Relaxed structures: In2BiSbTe4

One point defect at a time was put into In2BiSbTe4: In vacancy (site 2 of 2); Te vacancy (next to 1 Bi, 3 In and 2 Sb). The perfect cell has 32 atoms. Its lattice was held, and the atoms relaxed.

In2BiSbTe4 (P2/m), relaxed in LDA (CP2K):
{"group": "P2/m", "cell": {"a": 7.681, "b": 4.424, "c": 7.699, "beta": 109.38}, "sites": [["Bi", "1a", 0, 0, 0], ["In", "1f", 0, 0.5, 0.5], ["In", "1g", 0.5, 0, 0.5], ["Sb", "1e", 0.5, 0.5, 0], ["Te", "2m", 0.2546, 0, 0.7548], ["Te", "2n", 0.2541, 0.5, 0.2476]]}

A neutral In vacancy (site 2 of 2) in In2BiSbTe4 (P2/m), 32-atom cell, relaxed in r2SCAN (our DFT code):
{"group": "C2/m", "cell": {"a": 15.605, "b": 18.063, "c": 9.09, "beta": 124.82}, "sites": [["Bi", "2a", 0, 0, 0], ["Bi", "2b", 0, 0.5, 0], ["Bi", "4g", 0, 0.2444, 0], ["In", "2d", 0, 0.5, 0.5], ["In", "4h", 0, 0.2493, 0.5], ["In", "8j", 0.2488, 0.1244, 0.5018], ["Sb", "8j", 0.2497, 0.3766, 0.0033], ["Te", "4i", 0.2481, 0, 0.2377], ["Te", "4i", 0.2482, 0.5, 0.2378], ["Te", "8j", 0.0047, 0.3742, 0.7583], ["Te", "8j", 0.0065, 0.1245, 0.7597], ["Te", "8j", 0.249, 0.2496, 0.2403]]}

A neutral In vacancy (site 2 of 2) in In2BiSbTe4 (P2/m), 32-atom cell, relaxed in PBEsol (our DFT code):
{"group": "C2/m", "cell": {"a": 15.427, "b": 17.795, "c": 8.949, "beta": 125.1}, "sites": [["Bi", "2a", 0, 0, 0], ["Bi", "2b", 0, 0.5, 0], ["Bi", "4g", 0, 0.2448, 0], ["In", "2d", 0, 0.5, 0.5], ["In", "4h", 0, 0.2489, 0.5], ["In", "8j", 0.2491, 0.1245, 0.5014], ["Sb", "8j", 0.2499, 0.1238, 0.9964], ["Te", "4i", 0.2488, 0, 0.2404], ["Te", "4i", 0.2499, 0.5, 0.2426], ["Te", "8j", 0.0041, 0.3736, 0.7556], ["Te", "8j", 0.0053, 0.1241, 0.7551], ["Te", "8j", 0.2498, 0.2511, 0.7573]]}

A neutral In vacancy (site 2 of 2) in In2BiSbTe4 (P2/m), 32-atom cell, relaxed in LDA (CP2K):
{"group": "C2/m", "cell": {"a": 15.361, "b": 17.698, "c": 8.889, "beta": 125.21}, "sites": [["Bi", "2a", 0, 0, 0], ["Bi", "2b", 0, 0.5, 0], ["Bi", "4g", 0, 0.2446, 0], ["In", "2d", 0, 0.5, 0.5], ["In", "4h", 0, 0.2489, 0.5], ["In", "8j", 0.2493, 0.1245, 0.5016], ["Sb", "8j", 0.25, 0.3761, 0.0035], ["Te", "4i", 0.2495, 0, 0.7536], ["Te", "4i", 0.2497, 0, 0.2441], ["Te", "8j", 0.003, 0.3737, 0.7526], ["Te", "8j", 0.0036, 0.1243, 0.7519], ["Te", "8j", 0.249, 0.2512, 0.754]]}

A neutral Te vacancy (next to 1 Bi, 3 In and 2 Sb) in In2BiSbTe4 (P2/m), 32-atom cell, relaxed in r2SCAN (our DFT code):
31
Lattice="-5.1988 0 -7.4563 7.8027 9.0313 -0.0091 7.8027 -9.0313 -0.0091" pbc="T T T"
Bi 2.449 -4.398 -7.448
Bi 10.252 0 -7.421
Bi 2.449 4.398 -7.448
Sb -1.461 -2.23 -7.329
Sb -1.461 2.23 -7.329
Te 3.947 -2.264 -5.607
Te 7.744 0 -5.612
Te 3.947 2.264 -5.607
Te 3.936 -6.774 -5.549
Te -0.005 -4.417 -5.539
Te -0.005 4.417 -5.539
Te 3.936 6.774 -5.549
Te -0.323 0 -5.366
In 5.145 -4.388 -3.674
In 8.893 -2.319 -3.731
In 1.205 -2.231 -3.675
In 5.12 0 -3.704
In 12.823 0 -3.718
In 1.205 2.231 -3.675
In 8.893 2.319 -3.731
In 5.145 4.388 -3.674
Bi 10.41 0 -1.898
Te 6.455 -6.769 -1.799
Te 6.444 -2.281 -1.8
Te 6.444 2.281 -1.8
Te 6.455 6.769 -1.799
Te 10.42 -4.517 -1.72
Te 2.643 0 -1.705
Te 10.42 4.517 -1.72
Sb 11.481 -2.193 -0.042
Sb 11.481 2.193 -0.042

A neutral Te vacancy (next to 1 Bi, 3 In and 2 Sb) in In2BiSbTe4 (P2/m), 32-atom cell, relaxed in PBEsol (our DFT code):
31
Lattice="-5.1467 0 -7.3212 7.7135 8.8974 -0.0013 7.7135 -8.8974 -0.0013" pbc="T T T"
Bi 2.474 -4.362 -7.279
Bi 10.182 0 -7.265
Bi 2.474 4.362 -7.279
Sb -1.395 -2.208 -7.222
Sb -1.395 2.208 -7.222
Te 7.665 -4.503 -5.459
Te 3.87 -2.215 -5.473
Te 7.6 0 -5.507
Te 3.87 2.215 -5.473
Te 7.665 4.503 -5.459
Te 3.847 -6.653 -5.426
Te 3.847 6.653 -5.426
Te -0.325 0 -5.297
In 5.093 -4.308 -3.595
In 8.842 -2.273 -3.645
In 1.207 -2.205 -3.636
In 5.075 0 -3.611
In 12.655 0 -3.578
In 1.207 2.205 -3.636
In 8.842 2.273 -3.645
In 5.093 4.308 -3.595
Te 6.338 -6.662 -1.775
Bi 10.207 0 -1.804
Te 6.338 6.662 -1.775
Te 10.267 -4.468 -1.716
Te 6.336 -2.201 -1.73
Te 2.571 0 -1.709
Te 6.336 2.201 -1.73
Te 10.267 4.468 -1.716
Sb 11.418 -2.17 -0.026
Sb 11.418 2.17 -0.026

A neutral Te vacancy (next to 1 Bi, 3 In and 2 Sb) in In2BiSbTe4 (P2/m), 32-atom cell, relaxed in LDA (CP2K):
31
Lattice="-5.1256 0 -7.2622 7.6806 8.8488 -0.0004 7.6806 -8.8488 -0.0004" pbc="T T T"
Bi 2.45 -4.351 -7.219
Sb -1.392 -2.201 -7.168
Bi 10.133 0 -7.201
Sb -1.392 2.201 -7.168
Bi 2.45 4.351 -7.219
Te 3.834 -6.617 -5.355
Te 7.633 -4.478 -5.386
Te 3.833 -2.191 -5.408
Te 7.573 0 -5.428
Te 3.833 2.191 -5.408
Te 7.633 4.478 -5.386
Te 3.834 6.617 -5.355
Te -0.277 0 -5.258
In 5.062 -4.264 -3.566
In 8.804 -2.252 -3.61
In 1.188 -2.194 -3.601
In 5.042 0 -3.579
In 12.64 0 -3.568
In 1.188 2.194 -3.601
In 8.804 2.252 -3.61
In 5.062 4.264 -3.566
Te 6.316 -6.622 -1.777
Bi 10.209 0 -1.822
Te 6.316 6.622 -1.777
Te 10.217 -4.44 -1.724
Te 6.32 -2.183 -1.729
Te 2.555 0 -1.719
Te 6.32 2.183 -1.729
Te 10.217 4.44 -1.724
Sb 11.352 -2.152 -0.026
Sb 11.352 2.152 -0.026
